Relaxed structures: NiCu2

Films of NiCu2 with (110) faces were cut to different thicknesses. Each has the bulk's composition, and bare surfaces. Indices refer to the conventional cell of the ordered crystal (C2/m). On the cubic axes of the simpler crystal in which Ni and Cu aren't told apart, (110) is of the type {331}. The in-plane lattice was held at the bulk's, and all atoms relaxed.

NiCu2 (C2/m), relaxed in PBE (VASP):
{"group": "C2/m", "cell": {"a": 11.04, "b": 2.534, "c": 5.088, "beta": 103.45}, "sites": [["Cu", "2a", 0, 0, 0], ["Cu", "2c", 0, 0, 0.5], ["Cu", "4i", 0.168, 0.5, 0.8333], ["Ni", "4i", 0.1683, 0.5, 0.3377]]}

The (110) surface of NiCu2 (C2/m), 4.9 Å film, relaxed in PBE (VASP):
12
Lattice="5.0884 0.0003 0 -1.2844 5.516 0 0 0 17.1041" pbc="T T F"
Cu -0.01 4.044 6.588
Ni 2.511 4.073 6.675
Cu 0.001 0.595 7.285
Cu 2.536 0.606 7.269
Ni 1.276 2.582 8.141
Cu 3.808 2.576 8.11
Cu -0.004 4.685 8.994
Ni 2.528 4.679 8.963
Cu -0.001 1.149 9.819
Cu 2.552 1.139 9.835
Ni 1.293 3.188 10.429
Cu 3.814 3.217 10.516

The (110) surface of NiCu2 (C2/m), 7.4 Å film, relaxed in PBE (VASP):
18
Lattice="5.0884 0.0003 0 -1.2844 5.516 0 0 0 19.5705" pbc="T T F"
Cu -0.007 4.053 6.569
Ni 2.513 4.086 6.678
Cu 0 0.595 7.309
Cu 2.533 0.61 7.279
Cu 3.811 2.589 8.101
Ni 1.282 2.605 8.155
Cu -0.005 4.634 8.972
Ni 2.517 4.64 8.974
Cu 0 1.163 9.785
Cu 2.544 1.163 9.785
Ni 1.287 3.203 10.597
Cu 3.809 3.209 10.599
Ni 2.522 5.238 11.416
Cu -0.007 5.254 11.469
Cu 0 1.731 12.261
Cu 2.556 1.717 12.292
Ni 1.291 3.756 12.892
Cu 3.811 3.789 13.001

The (110) surface of NiCu2 (C2/m), 9.9 Å film, relaxed in PBE (VASP):
24
Lattice="5.0884 0.0003 0 -1.2844 5.516 0 0 0 22.0369" pbc="T T F"
Cu -0.002 4.055 6.564
Ni 2.521 4.091 6.68
Cu 0.006 0.602 7.304
Cu 2.538 0.613 7.28
Cu 3.817 2.59 8.098
Ni 1.286 2.612 8.154
Cu -0.005 4.634 8.964
Ni 2.521 4.636 8.979
Cu 0.002 1.164 9.788
Cu 2.546 1.162 9.78
Ni 1.287 3.209 10.613
Cu 3.809 3.209 10.601
Cu -0.005 5.215 11.436
Ni 2.517 5.215 11.424
Cu -0.002 1.744 12.249
Cu 2.543 1.746 12.257
Ni 1.283 3.788 13.058
Cu 3.809 3.79 13.073
Cu 1.272 0.318 13.939
Ni 3.802 0.296 13.883
Cu -0.006 2.306 14.732
Cu 2.551 2.296 14.757
Ni 1.283 4.333 15.357
Cu 3.807 4.369 15.473
